Relaxed structures: Ag2CdSiSSe3

Biaxial strain was applied to Ag2CdSiSSe3 in the (001) plane. Positive strain is tensile. Indices refer to the conventional cell of the ordered crystal (Cm). On the tetragonal axes of the simpler crystal in which S and Se aren't told apart, (001) is of the type {001}. The atoms and the rest of the lattice relaxed, so that the only stress is the imposed one.

Ag2CdSiSSe3 (Cm), relaxed in HSE12 (our DFT code):
{"group": "Cm", "cell": {"a": 8.088, "b": 8.197, "c": 7.22, "beta": 123.56}, "sites": [["Ag", "4b", 0.4971, 0.2642, 0.9998], ["Cd", "2a", 0.4939, 0, 0.4868], ["S", "2a", 0.1087, 0, 0.2738], ["Se", "2a", 0.1609, 0.5, 0.2525], ["Se", "4b", 0.1079, 0.2207, 0.7147], ["Si", "2a", 0.4995, 0.5, 0.4838]]}

Ag2CdSiSSe3 (Cm), relaxed in LDA (CP2K):
{"group": "Cm", "cell": {"a": 8.01, "b": 8.092, "c": 7.015, "beta": 124.27}, "sites": [["Ag", "4b", 0.0061, 0.2334, 0.9992], ["Cd", "2a", 0.0009, 0.5, 0.5145], ["S", "2a", 0.3899, 0.5, 0.7323], ["Se", "2a", 0.3452, 0, 0.761], ["Se", "4b", 0.3897, 0.2765, 0.2757], ["Si", "2a", 0.4993, 0.5, 0.5165]]}

Ag2CdSiSSe3 (Cm), -1% biaxial strain in the (001) plane, relaxed in HSE06 (our DFT code):
{"group": "Cm", "cell": {"a": 8.025, "b": 8.13, "c": 7.266, "beta": 123.07}, "sites": [["Ag", "4b", 0.0031, 0.2344, 0.0004], ["Cd", "2a", 0.0056, 0.5, 0.5134], ["S", "2a", 0.3906, 0.5, 0.7258], ["Se", "2a", 0.3399, 0, 0.7482], ["Se", "4b", 0.392, 0.2789, 0.285], ["Si", "2a", 0.0007, 0, 0.5161]]}

Ag2CdSiSSe3 (Cm), -1% biaxial strain in the (001) plane, relaxed in PBEsol (our DFT code):
{"group": "Cm", "cell": {"a": 7.97, "b": 8.072, "c": 7.123, "beta": 123.54}, "sites": [["Ag", "4b", 0.0054, 0.2322, 0.9991], ["Cd", "2a", 0.0027, 0.5, 0.5153], ["S", "2a", 0.3888, 0.5, 0.7307], ["Se", "2a", 0.3446, 0, 0.7585], ["Se", "4b", 0.3903, 0.2764, 0.2779], ["Si", "2a", 0.4995, 0.5, 0.5158]]}

Ag2CdSiSSe3 (Cm), -1% biaxial strain in the (001) plane, relaxed in r2SCAN (our DFT code):
{"group": "Cm", "cell": {"a": 8.012, "b": 8.111, "c": 7.234, "beta": 123.13}, "sites": [["Ag", "4b", 0.0059, 0.2313, 0], ["Cd", "2a", 0.0021, 0.5, 0.5146], ["S", "2a", 0.3877, 0.5, 0.7247], ["Se", "2a", 0.3402, 0, 0.7533], ["Se", "4b", 0.3927, 0.2782, 0.283], ["Si", "2a", 0.4998, 0.5, 0.5157]]}

Ag2CdSiSSe3 (Cm), -1% biaxial strain in the (001) plane, relaxed in HSE12 (our DFT code):
{"group": "Cm", "cell": {"a": 8.008, "b": 8.114, "c": 7.262, "beta": 122.96}, "sites": [["Ag", "4b", 0.003, 0.2352, 0.0005], ["Cd", "2a", 0.0062, 0.5, 0.5134], ["S", "2a", 0.3905, 0.5, 0.7255], ["Se", "2a", 0.3392, 0, 0.7469], ["Se", "4b", 0.3923, 0.2789, 0.2857], ["Si", "2a", 0.0005, 0, 0.516]]}

Ag2CdSiSSe3 (Cm), +1% biaxial strain in the (001) plane, relaxed in HSE06 (our DFT code):
{"group": "Cm", "cell": {"a": 8.187, "b": 8.294, "c": 7.18, "beta": 124.26}, "sites": [["Ag", "4b", 0.0028, 0.236, 0.9998], ["Cd", "2a", 0.0058, 0.5, 0.5132], ["S", "2a", 0.3924, 0.5, 0.7275], ["Se", "2a", 0.3395, 0, 0.7492], ["Se", "4b", 0.3916, 0.2796, 0.2841], ["Si", "2a", 0.0005, 0, 0.5165]]}

Ag2CdSiSSe3 (Cm), +1% biaxial strain in the (001) plane, relaxed in PBEsol (our DFT code):
{"group": "Cm", "cell": {"a": 8.131, "b": 8.235, "c": 7.03, "beta": 124.83}, "sites": [["Ag", "4b", 0.005, 0.2339, 0.9984], ["Cd", "2a", 0.003, 0.5, 0.5151], ["S", "2a", 0.3905, 0.5, 0.7325], ["Se", "2a", 0.3446, 0, 0.7598], ["Se", "4b", 0.3897, 0.277, 0.2768], ["Si", "2a", 0.4993, 0.5, 0.5163]]}

Ag2CdSiSSe3 (Cm), +1% biaxial strain in the (001) plane, relaxed in r2SCAN (our DFT code):
{"group": "Cm", "cell": {"a": 8.174, "b": 8.275, "c": 7.142, "beta": 124.38}, "sites": [["Ag", "4b", 0.0056, 0.2332, 0.9993], ["Cd", "2a", 0.0024, 0.5, 0.5144], ["S", "2a", 0.3895, 0.5, 0.7265], ["Se", "2a", 0.3401, 0, 0.7545], ["Se", "4b", 0.3921, 0.279, 0.282], ["Si", "2a", 0.4996, 0.5, 0.5162]]}

Ag2CdSiSSe3 (Cm), +1% biaxial strain in the (001) plane, relaxed in HSE12 (our DFT code):
{"group": "Cm", "cell": {"a": 8.17, "b": 8.278, "c": 7.177, "beta": 124.18}, "sites": [["Ag", "4b", 0.0028, 0.2364, 0], ["Cd", "2a", 0.0061, 0.5, 0.5132], ["S", "2a", 0.3921, 0.5, 0.7269], ["Se", "2a", 0.339, 0, 0.7481], ["Se", "4b", 0.3919, 0.2796, 0.2849], ["Si", "2a", 0.0005, 0, 0.5164]]}

Ag2CdSiSSe3 (Cm), +2% biaxial strain in the (001) plane, relaxed in HSE06 (our DFT code):
{"group": "Cm", "cell": {"a": 8.268, "b": 8.377, "c": 7.137, "beta": 124.88}, "sites": [["Ag", "4b", 0.4972, 0.2633, 0.0004], ["Cd", "2a", 0.4942, 0, 0.4869], ["S", "2a", 0.1068, 0, 0.2718], ["Se", "2a", 0.1607, 0.5, 0.2502], ["Se", "4b", 0.1086, 0.2201, 0.7164], ["Si", "2a", 0.4996, 0.5, 0.4833]]}

Ag2CdSiSSe3 (Cm), +2% biaxial strain in the (001) plane, relaxed in PBEsol (our DFT code):
{"group": "Cm", "cell": {"a": 8.211, "b": 8.317, "c": 6.983, "beta": 125.49}, "sites": [["Ag", "4b", 0.005, 0.2345, 0.9981], ["Cd", "2a", 0.0029, 0.5, 0.5151], ["S", "2a", 0.3912, 0.5, 0.7333], ["Se", "2a", 0.3446, 0, 0.7607], ["Se", "4b", 0.3895, 0.2774, 0.2762], ["Si", "2a", 0.4992, 0.5, 0.5165]]}

Ag2CdSiSSe3 (Cm), +2% biaxial strain in the (001) plane, relaxed in r2SCAN (our DFT code):
{"group": "Cm", "cell": {"a": 8.255, "b": 8.357, "c": 7.096, "beta": 125.02}, "sites": [["Ag", "4b", 0.4946, 0.266, 0.001], ["Cd", "2a", 0.4976, 0, 0.4857], ["S", "2a", 0.1096, 0, 0.2727], ["Se", "2a", 0.1599, 0.5, 0.2448], ["Se", "4b", 0.1082, 0.2207, 0.7185], ["Si", "2a", 0.0004, 0, 0.4835]]}

Ag2CdSiSSe3 (Cm), +2% biaxial strain in the (001) plane, relaxed in HSE12 (our DFT code):
{"group": "Cm", "cell": {"a": 8.25, "b": 8.36, "c": 7.135, "beta": 124.81}, "sites": [["Ag", "4b", 0.0027, 0.2368, 0.9997], ["Cd", "2a", 0.0061, 0.5, 0.513], ["S", "2a", 0.3929, 0.5, 0.7275], ["Se", "2a", 0.3389, 0, 0.7488], ["Se", "4b", 0.3916, 0.28, 0.2844], ["Si", "2a", 0.0005, 0, 0.5166]]}

Ag2CdSiSSe3 (Cm), +2% biaxial strain in the (001) plane, relaxed in LDA (CP2K):
{"group": "Cm", "cell": {"a": 8.17, "b": 8.254, "c": 6.924, "beta": 125.58}, "sites": [["Ag", "4b", 0.4938, 0.2655, 0.0014], ["Cd", "2a", 0.4997, 0, 0.4859], ["S", "2a", 0.1088, 0, 0.2662], ["Se", "2a", 0.1548, 0.5, 0.2371], ["Se", "4b", 0.1105, 0.2228, 0.7255], ["Si", "2a", 0.0009, 0, 0.4829]]}

Ag2CdSiSSe3 (Cm), +2% biaxial strain in the (001) plane, other dimensions held, relaxed in HSE06 (our DFT code):
{"group": "Cm", "cell": {"a": 8.268, "b": 8.377, "c": 7.268, "beta": 124.17}, "sites": [["Ag", "4b", 0.498, 0.2628, 0.9999], ["Cd", "2a", 0.4933, 0, 0.4876], ["S", "2a", 0.1064, 0, 0.2731], ["Se", "2a", 0.162, 0.5, 0.2539], ["Se", "4b", 0.108, 0.2196, 0.7141], ["Si", "2a", 0.4993, 0.5, 0.4832]]}

Ag2CdSiSSe3 (Cm), +2% biaxial strain in the (001) plane, other dimensions held, relaxed in PBEsol (our DFT code):
{"group": "Cm", "cell": {"a": 8.211, "b": 8.317, "c": 7.122, "beta": 124.71}, "sites": [["Ag", "4b", 0.0025, 0.2353, 0.9987], ["Cd", "2a", 0.0061, 0.5, 0.5141], ["S", "2a", 0.3941, 0.5, 0.7339], ["Se", "2a", 0.3442, 0, 0.7559], ["Se", "4b", 0.3886, 0.2779, 0.278], ["Si", "2a", 0.0004, 0, 0.5167]]}

Ag2CdSiSSe3 (Cm), +2% biaxial strain in the (001) plane, other dimensions held, relaxed in r2SCAN (our DFT code):
{"group": "Cm", "cell": {"a": 8.255, "b": 8.357, "c": 7.231, "beta": 124.26}, "sites": [["Ag", "4b", 0.4966, 0.2653, 0.0004], ["Cd", "2a", 0.495, 0, 0.4865], ["S", "2a", 0.1075, 0, 0.2727], ["Se", "2a", 0.1607, 0.5, 0.2496], ["Se", "4b", 0.1085, 0.2202, 0.7164], ["Si", "2a", 0.4995, 0.5, 0.4833]]}

Ag2CdSiSSe3 (Cm), +2% biaxial strain in the (001) plane, other dimensions held, relaxed in HSE12 (our DFT code):
{"group": "Cm", "cell": {"a": 8.25, "b": 8.36, "c": 7.265, "beta": 124.09}, "sites": [["Ag", "4b", 0.0018, 0.2375, 0.0003], ["Cd", "2a", 0.0072, 0.5, 0.5124], ["S", "2a", 0.3935, 0.5, 0.7263], ["Se", "2a", 0.3376, 0, 0.745], ["Se", "4b", 0.3922, 0.2805, 0.2866], ["Si", "2a", 0.0008, 0, 0.5167]]}
